Relaxed structures: La2FePdO6

In La2FePdO6, one Pd atom in 4 was replaced by Ni or Pt. All runs used one cell of 40 atoms, in which the atoms and the lattice relaxed.

La2FePdO6 (R-3), spin-polarized, not the ground state, relaxed in HSE06:
{"group": "R-3", "cell": {"a": 5.666, "c": 13.368}, "sites": [["Fe", "3a", 0, 0, 0], ["La", "6c", 0, 0, 0.2494], ["O", "18f", 0.0085, 0.5848, 0.7499], ["Pd", "3b", 0, 0, 0.5]]}

Ni substituting for Pd in La2FePdO6 (R-3), 1 in 4, spin-polarized, not the ground state, relaxed in r2SCAN:
{"group": "R-3", "cell": {"a": 11.292, "c": 13.355}, "sites": [["Fe", "3a", 0, 0, 0], ["Fe", "9e", 0, 0.5, 0], ["La", "6c", 0, 0, 0.2519], ["La", "18f", 0.0061, 0.5014, 0.2492], ["Ni", "3b", 0, 0, 0.5], ["O", "18f", 0.0026, 0.2138, 0.2506], ["O", "18f", 0.0028, 0.7132, 0.2508], ["O", "18f", 0.04, 0.1617, 0.9165], ["O", "18f", 0.0515, 0.8802, 0.416], ["Pd", "9d", 0, 0.5, 0.5]]}

Ni substituting for Pd in La2FePdO6 (R-3), 1 in 4, spin-polarized, not the ground state, relaxed in PBEsol (doubtful):
{"group": "R-3", "cell": {"a": 11.151, "c": 13.202}, "sites": [["Fe", "3a", 0, 0, 0], ["Fe", "9e", 0, 0.5, 0], ["La", "6c", 0, 0, 0.2449], ["La", "18f", 0.0104, 0.5046, 0.2501], ["Ni", "3b", 0, 0, 0.5], ["O", "18f", 0.0035, 0.2888, 0.7366], ["O", "18f", 0.0181, 0.2233, 0.2417], ["O", "18f", 0.0326, 0.1567, 0.9154], ["O", "18f", 0.0631, 0.8939, 0.4181], ["Pd", "9d", 0, 0.5, 0.5]]}

Ni substituting for Pd in La2FePdO6 (R-3), 1 in 4, spin-polarized, not the ground state, relaxed in HSE06:
{"group": "R-3", "cell": {"a": 11.284, "c": 13.353}, "sites": [["Fe", "3a", 0, 0, 0], ["Fe", "9e", 0, 0.5, 0], ["La", "6c", 0, 0, 0.254], ["La", "18f", 0.0049, 0.5012, 0.2489], ["Ni", "3b", 0, 0, 0.5], ["O", "18f", 0.0061, 0.7916, 0.748], ["O", "18f", 0.0101, 0.7158, 0.2461], ["O", "18f", 0.042, 0.1637, 0.9171], ["O", "18f", 0.0467, 0.8763, 0.4137], ["Pd", "9d", 0, 0.5, 0.5]]}

Ni substituting for Pd in La2FePdO6 (R-3), 1 in 4, spin-polarized, not the ground state, relaxed in HISS:
{"group": "R-3", "cell": {"a": 11.245, "c": 13.332}, "sites": [["Fe", "3a", 0, 0, 0], ["Fe", "9e", 0, 0.5, 0], ["La", "6c", 0, 0, 0.2555], ["La", "18f", 0.0042, 0.501, 0.2486], ["Ni", "3b", 0, 0, 0.5], ["O", "18f", 0.0061, 0.7904, 0.7484], ["O", "18f", 0.0105, 0.717, 0.2461], ["O", "18f", 0.0453, 0.1653, 0.9174], ["O", "18f", 0.047, 0.8769, 0.4134], ["Pd", "9d", 0, 0.5, 0.5]]}

Pt substituting for Pd in La2FePdO6 (R-3), 1 in 4, spin-polarized, not the ground state, relaxed in r2SCAN:
{"group": "R-3", "cell": {"a": 11.4, "c": 13.355}, "sites": [["Fe", "3a", 0, 0, 0], ["Fe", "9e", 0, 0.5, 0], ["La", "6c", 0, 0, 0.25], ["La", "18f", 0.0056, 0.5016, 0.7513], ["O", "18f", 0.0108, 0.7139, 0.2515], ["O", "18f", 0.0127, 0.2165, 0.2475], ["O", "18f", 0.0369, 0.874, 0.4159], ["O", "18f", 0.0451, 0.1627, 0.9179], ["Pd", "9d", 0, 0.5, 0.5], ["Pt", "3b", 0, 0, 0.5]]}

Pt substituting for Pd in La2FePdO6 (R-3), 1 in 4, spin-polarized, not the ground state, relaxed in PBEsol:
{"group": "R-3", "cell": {"a": 11.324, "c": 13.14}, "sites": [["Fe", "3a", 0, 0, 0], ["Fe", "9e", 0, 0.5, 0], ["La", "6c", 0, 0, 0.2514], ["La", "18f", 0.0065, 0.4996, 0.7524], ["O", "18f", 0.01, 0.2168, 0.2513], ["O", "18f", 0.0179, 0.72, 0.2451], ["O", "18f", 0.033, 0.8701, 0.4147], ["O", "18f", 0.0437, 0.1583, 0.9181], ["Pd", "9d", 0, 0.5, 0.5], ["Pt", "3b", 0, 0, 0.5]]}

Pt substituting for Pd in La2FePdO6 (R-3), 1 in 4, spin-polarized, not the ground state, relaxed in HSE06:
{"group": "R-3", "cell": {"a": 11.38, "c": 13.378}, "sites": [["Fe", "3a", 0, 0, 0], ["Fe", "9e", 0, 0.5, 0], ["La", "6c", 0, 0, 0.2523], ["La", "18f", 0.007, 0.503, 0.7525], ["O", "18f", 0.0128, 0.7123, 0.2517], ["O", "18f", 0.0139, 0.2158, 0.245], ["O", "18f", 0.0337, 0.8743, 0.4147], ["O", "18f", 0.0481, 0.1663, 0.9185], ["Pd", "9d", 0, 0.5, 0.5], ["Pt", "3b", 0, 0, 0.5]]}

Pt substituting for Pd in La2FePdO6 (R-3), 1 in 4, spin-polarized, not the ground state, relaxed in HISS:
{"group": "R-3", "cell": {"a": 11.338, "c": 13.354}, "sites": [["Fe", "3a", 0, 0, 0], ["Fe", "9e", 0, 0.5, 0], ["La", "6c", 0, 0, 0.2513], ["La", "18f", 0.0061, 0.5023, 0.7519], ["O", "18f", 0.0114, 0.2156, 0.246], ["O", "18f", 0.0128, 0.7136, 0.2517], ["O", "18f", 0.0355, 0.8757, 0.4156], ["O", "18f", 0.0488, 0.1664, 0.9181], ["Pd", "9d", 0, 0.5, 0.5], ["Pt", "3b", 0, 0, 0.5]]}
